Relaxed structures: BaGaSnH

In BaGaSnH, one Sn atom in 9 was replaced by As, Sb or Bi. All runs used one cell of 36 atoms, in which the atoms and the lattice relaxed.

BaGaSnH (P3m1), relaxed in r2SCAN:
{"group": "P3m1", "cell": {"a": 4.557, "c": 5.393}, "sites": [["Ba", "1a", 0, 0, 0.0009], ["Ga", "1c", "2/3", "1/3", 0.586], ["H", "1c", "2/3", "1/3", 0.905], ["Sn", "1b", "1/3", "2/3", 0.4638]]}

BaGaSnH (P3m1), relaxed in PBEsol:
{"group": "P3m1", "cell": {"a": 4.524, "c": 5.22}, "sites": [["Ba", "1a", 0, 0, 0.0026], ["Ga", "1c", "2/3", "1/3", 0.4174], ["H", "1c", "2/3", "1/3", 0.0851], ["Sn", "1b", "1/3", "2/3", 0.5391]]}

BaGaSnH (P3m1), relaxed in r2SCAN+rVV10:
{"group": "P3m1", "cell": {"a": 4.539, "c": 5.327}, "sites": [["Ba", "1a", 0, 0, 0.0011], ["Ga", "1c", "2/3", "1/3", 0.5845], ["H", "1c", "2/3", "1/3", 0.907], ["Sn", "1b", "1/3", "2/3", 0.463]]}

As substituting for Sn in BaGaSnH (P3m1), 1 in 9, relaxed in r2SCAN:
{"group": "R3m", "cell": {"a": 13.681, "c": 15.977}, "sites": [["As", "3a", 0, 0, 0.7159], ["Ba", "9b", 0.1108, 0.5554, 0.8914], ["Ba", "9b", 0.1109, 0.2218, 0.5601], ["Ba", "9b", 0.1111, 0.5555, 0.5548], ["Ga", "9b", 0.2195, 0.1097, 0.7447], ["Ga", "9b", 0.2209, 0.1105, 0.0839], ["Ga", "9b", 0.2216, 0.1108, 0.4176], ["H", "9b", 0.2168, 0.1084, 0.8521], ["H", "9b", 0.2218, 0.1109, 0.5258], ["H", "9b", 0.2221, 0.1111, 0.1912], ["Sn", "3a", 0, 0, 0.0431], ["Sn", "3a", 0, 0, 0.3788], ["Sn", "18c", 0.0002, 0.3321, 0.0441]]}

As substituting for Sn in BaGaSnH (P3m1), 1 in 9, relaxed in PBEsol:
{"group": "R3m", "cell": {"a": 13.585, "c": 15.456}, "sites": [["As", "3a", 0, 0, 0.7147], ["Ba", "9b", 0.1108, 0.5554, 0.8905], ["Ba", "9b", 0.1108, 0.2216, 0.559], ["Ba", "9b", 0.1109, 0.2217, 0.8866], ["Ga", "9b", 0.2194, 0.1097, 0.7428], ["Ga", "9b", 0.2209, 0.1105, 0.083], ["Ga", "9b", 0.2216, 0.1108, 0.4164], ["H", "9b", 0.218, 0.109, 0.8549], ["H", "9b", 0.222, 0.111, 0.5293], ["H", "9b", 0.2221, 0.4441, 0.8616], ["Sn", "3a", 0, 0, 0.0427], ["Sn", "3a", 0, 0, 0.378], ["Sn", "18c", 0.0004, 0.3321, 0.0433]]}

As substituting for Sn in BaGaSnH (P3m1), 1 in 9, relaxed in r2SCAN+rVV10:
{"group": "R3m", "cell": {"a": 13.629, "c": 15.784}, "sites": [["As", "3a", 0, 0, 0.7154], ["Ba", "9b", 0.1108, 0.5554, 0.8915], ["Ba", "9b", 0.1108, 0.2216, 0.5601], ["Ba", "9b", 0.1111, 0.2221, 0.8882], ["Ga", "9b", 0.2196, 0.1098, 0.7442], ["Ga", "9b", 0.2209, 0.1105, 0.0834], ["Ga", "9b", 0.2216, 0.1108, 0.4171], ["H", "9b", 0.2172, 0.1086, 0.8527], ["H", "9b", 0.2218, 0.1109, 0.5264], ["H", "9b", 0.2222, 0.1111, 0.192], ["Sn", "3a", 0, 0, 0.043], ["Sn", "3a", 0, 0, 0.3786], ["Sn", "18c", 0.0002, 0.3322, 0.0439]]}

As substituting for Sn in BaGaSnH (P3m1), 1 in 9, relaxed in HSE06:
{"group": "R3m", "cell": {"a": 13.693, "c": 15.953}, "sites": [["As", "3a", 0, 0, 0.7179], ["Ba", "9b", 0.1108, 0.2216, 0.8878], ["Ba", "9b", 0.1108, 0.5554, 0.891], ["Ba", "9b", 0.1108, 0.2216, 0.5603], ["Ga", "9b", 0.22, 0.11, 0.7449], ["Ga", "9b", 0.2213, 0.1107, 0.0839], ["Ga", "9b", 0.2217, 0.1109, 0.4182], ["H", "9b", 0.2184, 0.1092, 0.8533], ["H", "9b", 0.2216, 0.1108, 0.527], ["H", "9b", 0.2221, 0.4442, 0.8586], ["Sn", "3a", 0, 0, 0.0419], ["Sn", "3a", 0, 0, 0.3772], ["Sn", "18c", 0.0005, 0.3346, 0.7092]]}

Sb substituting for Sn in BaGaSnH (P3m1), 1 in 9, relaxed in r2SCAN:
{"group": "R3m", "cell": {"a": 13.762, "c": 16.013}, "sites": [["Ba", "9b", 0.1105, 0.5553, 0.555], ["Ba", "9b", 0.1107, 0.5554, 0.2253], ["Ba", "9b", 0.1109, 0.5555, 0.8914], ["Ga", "9b", 0.2187, 0.4373, 0.4134], ["Ga", "9b", 0.2207, 0.1104, 0.0839], ["Ga", "9b", 0.2214, 0.1107, 0.4173], ["H", "9b", 0.2207, 0.1104, 0.8536], ["H", "9b", 0.2218, 0.1109, 0.191], ["H", "9b", 0.2219, 0.1109, 0.5251], ["Sb", "3a", 0, 0, 0.7157], ["Sn", "3a", 0, 0, 0.0429], ["Sn", "3a", 0, 0, 0.3784], ["Sn", "18c", 0.0013, 0.3317, 0.0437]]}

Sb substituting for Sn in BaGaSnH (P3m1), 1 in 9, relaxed in PBEsol:
{"group": "R3m", "cell": {"a": 13.663, "c": 15.488}, "sites": [["Ba", "9b", 0.1108, 0.5554, 0.2242], ["Ba", "9b", 0.1108, 0.5554, 0.8905], ["Ba", "9b", 0.1109, 0.5555, 0.5534], ["Ga", "9b", 0.2188, 0.4375, 0.4115], ["Ga", "9b", 0.2206, 0.1103, 0.0831], ["Ga", "9b", 0.2214, 0.1107, 0.4161], ["H", "9b", 0.2209, 0.1105, 0.8564], ["H", "9b", 0.222, 0.111, 0.5286], ["H", "9b", 0.2221, 0.111, 0.1948], ["Sb", "3a", 0, 0, 0.7144], ["Sn", "3a", 0, 0, 0.0422], ["Sn", "3a", 0, 0, 0.3777], ["Sn", "18c", 0.0014, 0.3315, 0.0428]]}

Sb substituting for Sn in BaGaSnH (P3m1), 1 in 9, relaxed in r2SCAN+rVV10:
{"group": "R3m", "cell": {"a": 13.708, "c": 15.817}, "sites": [["Ba", "9b", 0.1107, 0.5553, 0.555], ["Ba", "9b", 0.1108, 0.5554, 0.2253], ["Ba", "9b", 0.1109, 0.5555, 0.8915], ["Ga", "9b", 0.2187, 0.4374, 0.4128], ["Ga", "9b", 0.2207, 0.1104, 0.0835], ["Ga", "9b", 0.2214, 0.1107, 0.4168], ["H", "9b", 0.2208, 0.1104, 0.8542], ["H", "9b", 0.2219, 0.1109, 0.1918], ["H", "9b", 0.2219, 0.111, 0.5258], ["Sb", "3a", 0, 0, 0.7152], ["Sn", "3a", 0, 0, 0.0427], ["Sn", "3a", 0, 0, 0.3782], ["Sn", "18c", 0.0013, 0.3317, 0.0435]]}

Sb substituting for Sn in BaGaSnH (P3m1), 1 in 9, relaxed in HSE06:
{"group": "R3m", "cell": {"a": 13.762, "c": 15.981}, "sites": [["Ba", "9b", 0.1109, 0.5554, 0.8913], ["Ba", "9b", 0.1111, 0.5555, 0.2262], ["Ba", "9b", 0.1111, 0.2222, 0.8881], ["Ga", "9b", 0.2185, 0.437, 0.4132], ["Ga", "9b", 0.2209, 0.1105, 0.0839], ["Ga", "9b", 0.2215, 0.1108, 0.418], ["H", "9b", 0.2215, 0.1108, 0.8543], ["H", "9b", 0.2218, 0.1109, 0.5265], ["H", "9b", 0.2221, 0.111, 0.1917], ["Sb", "3a", 0, 0, 0.7162], ["Sn", "3a", 0, 0, 0.0413], ["Sn", "3a", 0, 0, 0.377], ["Sn", "18c", 0.0012, 0.3364, 0.7088]]}

Bi substituting for Sn in BaGaSnH (P3m1), 1 in 9, relaxed in r2SCAN:
{"group": "R3m", "cell": {"a": 13.791, "c": 16.04}, "sites": [["Ba", "9b", 0.1103, 0.5551, 0.2248], ["Ba", "9b", 0.1105, 0.5553, 0.5546], ["Ba", "9b", 0.1109, 0.5555, 0.8913], ["Bi", "3a", 0, 0, 0.7142], ["Ga", "9b", 0.2167, 0.4334, 0.4141], ["Ga", "9b", 0.2207, 0.1104, 0.084], ["Ga", "9b", 0.2215, 0.1107, 0.4175], ["H", "9b", 0.2218, 0.1109, 0.5251], ["H", "9b", 0.2218, 0.1109, 0.1909], ["H", "9b", 0.2221, 0.4441, 0.5208], ["Sn", "3a", 0, 0, 0.0427], ["Sn", "3a", 0, 0, 0.3784], ["Sn", "18c", 0.0016, 0.3369, 0.7103]]}

Bi substituting for Sn in BaGaSnH (P3m1), 1 in 9, relaxed in PBEsol:
{"group": "R3m", "cell": {"a": 13.691, "c": 15.522}, "sites": [["Ba", "9b", 0.1102, 0.5551, 0.2237], ["Ba", "9b", 0.1108, 0.5554, 0.5532], ["Ba", "9b", 0.1108, 0.5554, 0.8905], ["Bi", "3a", 0, 0, 0.7129], ["Ga", "9b", 0.2168, 0.4337, 0.4124], ["Ga", "9b", 0.2206, 0.1103, 0.0832], ["Ga", "9b", 0.2215, 0.1107, 0.4164], ["H", "9b", 0.2218, 0.1109, 0.5286], ["H", "9b", 0.222, 0.111, 0.1947], ["H", "9b", 0.2222, 0.4443, 0.5237], ["Sn", "3a", 0, 0, 0.042], ["Sn", "3a", 0, 0, 0.3776], ["Sn", "18c", 0.0019, 0.3373, 0.7093]]}

Bi substituting for Sn in BaGaSnH (P3m1), 1 in 9, relaxed in r2SCAN+rVV10:
{"group": "R3m", "cell": {"a": 13.736, "c": 15.843}, "sites": [["Ba", "9b", 0.1103, 0.5552, 0.2249], ["Ba", "9b", 0.1106, 0.5553, 0.5547], ["Ba", "9b", 0.1109, 0.5554, 0.8915], ["Bi", "3a", 0, 0, 0.7137], ["Ga", "9b", 0.2168, 0.4336, 0.4136], ["Ga", "9b", 0.2207, 0.1104, 0.0837], ["Ga", "9b", 0.2215, 0.1108, 0.417], ["H", "9b", 0.2218, 0.1109, 0.5258], ["H", "9b", 0.2218, 0.1109, 0.1917], ["H", "9b", 0.2221, 0.4443, 0.5214], ["Sn", "3a", 0, 0, 0.0425], ["Sn", "3a", 0, 0, 0.3782], ["Sn", "18c", 0.0016, 0.3369, 0.71]]}

Bi substituting for Sn in BaGaSnH (P3m1), 1 in 9, relaxed in HSE06:
{"group": "R3m", "cell": {"a": 13.799, "c": 16.003}, "sites": [["Ba", "9b", 0.1104, 0.5552, 0.2256], ["Ba", "9b", 0.1109, 0.5555, 0.8912], ["Ba", "9b", 0.1111, 0.5556, 0.5544], ["Bi", "3a", 0, 0, 0.7149], ["Ga", "9b", 0.2164, 0.4328, 0.414], ["Ga", "9b", 0.2211, 0.1105, 0.0838], ["Ga", "9b", 0.2215, 0.1107, 0.4184], ["H", "9b", 0.2216, 0.1108, 0.5267], ["H", "9b", 0.2217, 0.4434, 0.5216], ["H", "9b", 0.222, 0.111, 0.1915], ["Sn", "3a", 0, 0, 0.0411], ["Sn", "3a", 0, 0, 0.3769], ["Sn", "18c", 0.001, 0.3369, 0.7088]]}
